Relaxed structures: Ti4Ru5Sn

Films of Ti4Ru5Sn with (110) faces were cut to different thicknesses. Each has the bulk's composition, and bare surfaces. The in-plane lattice was held at the bulk's, and all atoms relaxed.

Ti4Ru5Sn (P4/mmm), relaxed in PBEsol:
{"group": "P4/mmm", "cell": {"a": 3.075, "c": 15.374}, "sites": [["Ru", "1c", 0.5, 0.5, 0], ["Ru", "2h", 0.5, 0.5, 0.1967], ["Ru", "2h", 0.5, 0.5, 0.392], ["Sn", "1b", 0, 0, 0.5], ["Ti", "2g", 0, 0, 0.0982], ["Ti", "2g", 0, 0, 0.2953]]}

The (110) surface of Ti4Ru5Sn (P4/mmm), 4.3 Å film, relaxed in r2SCAN:
20
Lattice="15.4645 0 0 0 4.3744 0 0 0 15.1742" pbc="T T F"
Sn 7.732 2.187 6.109
Ti 4.689 2.187 6.513
Ti 10.776 2.187 6.513
Ti 1.57 2.187 6.571
Ti 13.894 2.187 6.571
Ru 0 0 6.654
Ru 3.102 0 6.658
Ru 6.128 0 6.692
Ru 9.337 0 6.692
Ru 12.363 0 6.658
Ru 0 2.187 8.52
Ru 3.102 2.187 8.517
Ru 6.128 2.187 8.482
Ru 9.337 2.187 8.482
Ru 12.363 2.187 8.517
Ti 1.57 0 8.603
Ti 13.894 0 8.603
Ti 4.689 0 8.661
Ti 10.776 0 8.661
Sn 7.732 0 9.065

The (110) surface of Ti4Ru5Sn (P4/mmm), 4.3 Å film, relaxed in PBEsol:
20
Lattice="15.3741 0 0 0 4.3482 0 0 0 15.1742" pbc="T T F"
Sn 7.687 2.174 6.11
Ti 4.66 2.174 6.51
Ti 10.714 2.174 6.51
Ti 1.561 2.174 6.574
Ti 13.813 2.174 6.574
Ru 0 0 6.664
Ru 3.086 0 6.668
Ru 6.093 0 6.701
Ru 9.281 0 6.701
Ru 12.288 0 6.668
Ru 0 2.174 8.51
Ru 3.086 2.174 8.507
Ru 6.093 2.174 8.473
Ru 9.281 2.174 8.473
Ru 12.288 2.174 8.507
Ti 1.561 0 8.6
Ti 13.813 0 8.6
Ti 4.66 0 8.664
Ti 10.714 0 8.664
Sn 7.687 0 9.064

The (110) surface of Ti4Ru5Sn (P4/mmm), 6.5 Å film, relaxed in r2SCAN:
30
Lattice="15.4645 0 0 0 4.3744 0 0 0 17.3484" pbc="T T F"
Sn 7.732 2.187 5.987
Ti 4.722 2.187 6.512
Ti 10.743 2.187 6.512
Ru 0 0 6.636
Ru 3.074 0 6.63
Ru 6.121 0 6.604
Ru 9.343 0 6.604
Ru 12.391 0 6.63
Ti 1.561 2.187 6.561
Ti 13.903 2.187 6.561
Ti 1.552 0 8.674
Ti 4.619 0 8.674
Sn 7.732 0 8.674
Ti 10.846 0 8.674
Ti 13.913 0 8.674
Ru 0 2.187 8.674
Ru 3.055 2.187 8.674
Ru 6.046 2.187 8.674
Ru 9.419 2.187 8.674
Ru 12.409 2.187 8.674
Ru 0 0 10.712
Ru 3.074 0 10.718
Ru 6.121 0 10.744
Ru 9.343 0 10.744
Ru 12.391 0 10.718
Ti 1.561 2.187 10.787
Ti 4.722 2.187 10.837
Ti 10.743 2.187 10.837
Ti 13.903 2.187 10.787
Sn 7.732 2.187 11.361

The (110) surface of Ti4Ru5Sn (P4/mmm), 6.5 Å film, relaxed in PBEsol:
30
Lattice="15.3741 0 0 0 4.3482 0 0 0 17.3484" pbc="T T F"
Sn 7.687 2.174 6.02
Ti 4.679 2.174 6.522
Ti 10.695 2.174 6.522
Ru 0 0 6.649
Ru 3.052 0 6.643
Ru 6.075 0 6.616
Ru 9.299 0 6.616
Ru 12.322 0 6.643
Ti 1.547 2.174 6.569
Ti 13.827 2.174 6.569
Ti 1.542 0 8.674
Ti 4.586 0 8.674
Sn 7.687 0 8.674
Ti 10.788 0 8.674
Ti 13.832 0 8.674
Ru 0 2.174 8.674
Ru 3.037 2.174 8.674
Ru 6.008 2.174 8.674
Ru 9.367 2.174 8.674
Ru 12.337 2.174 8.674
Ru 0 0 10.699
Ru 3.052 0 10.705
Ru 6.075 0 10.732
Ru 9.299 0 10.732
Ru 12.322 0 10.705
Ti 1.547 2.174 10.78
Ti 4.679 2.174 10.827
Ti 10.695 2.174 10.827
Ti 13.827 2.174 10.78
Sn 7.687 2.174 11.328

The (110) surface of Ti4Ru5Sn (P4/mmm), 8.7 Å film, relaxed in r2SCAN:
40
Lattice="15.4645 0 0 0 4.3744 0 0 0 19.5225" pbc="T T F"
Sn 7.732 2.187 6.007
Ti 4.694 2.187 6.498
Ti 10.77 2.187 6.498
Ru 3.073 0 6.646
Ru 6.117 0 6.587
Ru 9.348 0 6.587
Ru 12.392 0 6.646
Ti 1.559 2.187 6.569
Ti 13.906 2.187 6.569
Ru 0 0 6.662
Ti 4.633 0 8.637
Sn 7.732 0 8.644
Ti 10.832 0 8.637
Ru 6.077 2.187 8.649
Ru 9.387 2.187 8.649
Ti 1.551 0 8.654
Ti 13.913 0 8.654
Ru 0 2.187 8.685
Ru 3.061 2.187 8.675
Ru 12.403 2.187 8.675
Ru 0 0 10.837
Ru 3.061 0 10.847
Ru 12.403 0 10.847
Ru 6.077 0 10.874
Ru 9.387 0 10.874
Ti 1.551 2.187 10.869
Ti 4.633 2.187 10.885
Sn 7.732 2.187 10.878
Ti 10.832 2.187 10.885
Ti 13.913 2.187 10.869
Ru 0 2.187 12.86
Ru 3.073 2.187 12.876
Ru 6.117 2.187 12.936
Ru 9.348 2.187 12.936
Ru 12.392 2.187 12.876
Ti 1.559 0 12.953
Ti 4.694 0 13.025
Ti 10.77 0 13.025
Ti 13.906 0 12.953
Sn 7.732 0 13.516

The (110) surface of Ti4Ru5Sn (P4/mmm), 8.7 Å film, relaxed in PBEsol:
40
Lattice="15.3741 0 0 0 4.3482 0 0 0 19.5225" pbc="T T F"
Sn 7.687 2.174 6.038
Ti 4.652 2.174 6.513
Ti 10.722 2.174 6.513
Ru 6.07 0 6.604
Ru 9.304 0 6.604
Ti 1.547 2.174 6.585
Ti 13.827 2.174 6.585
Ru 0 0 6.683
Ru 3.051 0 6.667
Ru 12.323 0 6.667
Ti 4.6 0 8.645
Ti 10.774 0 8.645
Ti 1.54 0 8.661
Sn 7.687 0 8.65
Ti 13.834 0 8.661
Ru 0 2.174 8.693
Ru 3.042 2.174 8.681
Ru 6.038 2.174 8.651
Ru 9.337 2.174 8.651
Ru 12.332 2.174 8.681
Ru 0 0 10.83
Ru 3.042 0 10.841
Ru 12.332 0 10.841
Ru 6.038 0 10.871
Ru 9.337 0 10.871
Ti 1.54 2.174 10.861
Ti 4.6 2.174 10.877
Sn 7.687 2.174 10.872
Ti 10.774 2.174 10.877
Ti 13.834 2.174 10.861
Ru 0 2.174 12.84
Ti 1.547 0 12.937
Ti 13.827 0 12.937
Ru 3.051 2.174 12.855
Ru 6.07 2.174 12.919
Ru 9.304 2.174 12.919
Ru 12.323 2.174 12.855
Ti 4.652 0 13.01
Ti 10.722 0 13.01
Sn 7.687 0 13.484
